Relaxed structures: Y2InGaO6

Biaxial strain was applied to Y2InGaO6 in the (10-10) plane. Positive strain is tensile. Indices refer to the conventional cell of the ordered crystal (P-6m2). The atoms and the rest of the lattice relaxed, so that the only stress is the imposed one.

Y2InGaO6 (P-6m2), -1% biaxial strain in the (10-10) plane, relaxed in PBEsol (VASP):
{"group": "Amm2", "cell": {"a": 11.688, "b": 3.554, "c": 6.284}, "sites": [["Ga", "2b", 0.5, 0, 0.6643], ["In", "2a", 0, 0, 0.3338], ["O", "2a", 0, 0, 0.0038], ["O", "2b", 0.5, 0, 0.9974], ["O", "4c", 0.1804, 0, 0.3322], ["O", "4c", 0.342, 0, 0.6684], ["Y", "4c", 0.2633, 0, 0.9997]]}

Y2InGaO6 (P-6m2), -0.5% biaxial strain in the (10-10) plane, relaxed in PBEsol (VASP):
{"group": "Amm2", "cell": {"a": 11.747, "b": 3.572, "c": 6.251}, "sites": [["Ga", "2b", 0.5, 0, 0.6655], ["In", "2a", 0, 0, 0.3335], ["O", "2a", 0, 0, 0.0019], ["O", "2b", 0.5, 0, 0.9987], ["O", "4c", 0.1802, 0, 0.3328], ["O", "4c", 0.3424, 0, 0.6675], ["Y", "4c", 0.2633, 0, 0.9999]]}

Y2InGaO6 (P-6m2), +0.5% biaxial strain in the (10-10) plane, relaxed in PBEsol (VASP):
{"group": "Amm2", "cell": {"a": 11.865, "b": 3.608, "c": 6.186}, "sites": [["Ga", "2b", 0.5, 0, 0.6678], ["In", "2a", 0, 0, 0.3331], ["O", "2a", 0, 0, 0.9981], ["O", "2b", 0.5, 0, 0.0013], ["O", "4c", 0.1798, 0, 0.3339], ["O", "4c", 0.343, 0, 0.6658], ["Y", "4c", 0.2634, 0, 0.0001]]}

Y2InGaO6 (P-6m2), +1% biaxial strain in the (10-10) plane, relaxed in PBEsol (VASP):
{"group": "Amm2", "cell": {"a": 11.924, "b": 3.626, "c": 6.154}, "sites": [["Ga", "2b", 0.5, 0, 0.3311], ["In", "2a", 0, 0, 0.6672], ["O", "2a", 0, 0, 0.0039], ["O", "2b", 0.5, 0, 0.9973], ["O", "4c", 0.1795, 0, 0.6655], ["O", "4c", 0.3433, 0, 0.335], ["Y", "4c", 0.2634, 0, 0.9997]]}

Y2InGaO6 (P-6m2), +1% biaxial strain in the (10-10) plane, other dimensions held, relaxed in PBEsol (VASP):
{"group": "Amm2", "cell": {"a": 11.924, "b": 3.626, "c": 6.218}, "sites": [["Ga", "2b", 0.5, 0, 0.3322], ["In", "2a", 0, 0, 0.667], ["O", "2a", 0, 0, 0.0019], ["O", "2b", 0.5, 0, 0.9988], ["O", "4c", 0.1799, 0, 0.6662], ["O", "4c", 0.3432, 0, 0.3341], ["Y", "4c", 0.2636, 0, 0.9998]]}
